Crystal record: Au5Si (Amm2)

This crystal was built from Cu5Si (Amm2) by replacing Cu by Au.

r2SCAN: meta-GGA DFT (VASP), gave the structure
PBEsol: plane-wave DFT (VASP), relaxed for itself

Computing times, on virtual CPUs of a shared AMD EPYC server
Method | k-points | One run
r2SCAN (VASP) | 15×10×15 | not given
r2SCAN (GPAW) | 15×10×15 | 29 min on 8 CPUs
PBEsol (VASP) | 15×10×15 | not given
v2-sregTM (VASP) | 15×10×15 | not given
One run is the wall time to compute the 6-atom cell from scratch, at fixed geometry with those k-points, plus any analysis of its bands, orbitals and charges, which differs between methods.

A machine-learned potential finds that this structure, once disturbed, distorts and gains at least 59 meV per atom. The density of states is a broadened average over interpolated bands, and can be 20% or more from the value at the Fermi level itself.

Property | r2SCAN | PBEsol
Formation energy (eV/atom) | 0.144 | 0.064
Volume per atom (Å³) | 17.26 | 16.71
Density of states at E_F (states/eV per atom) | 0.29 | 0.31

It has no band gap in r2SCAN. The machine-learned potential PET-MAD-S 1.6 has no result, as it relaxes the crystal to another structure.

In r2SCAN it is unstable against its elements.

The crystal is orthorhombic (Amm2). Its primitive cell in JSON:
{"lattice_angstrom": [[0.0, -2.9209, 0.0], [4.883, 0.0, 0.0], [0.0, 1.4604, 7.261]], "species": ["Si", "Au", "Au", "Au", "Au", "Au"], "fractional": [[0.2103, 0.5, 0.4206], [0.9932, 0.0, 0.9864], [0.6626, 0.0, 0.3253], [0.327, 0.0, 0.6541], [0.873, 0.5, 0.746], [0.5537, 0.5, 0.1075]]}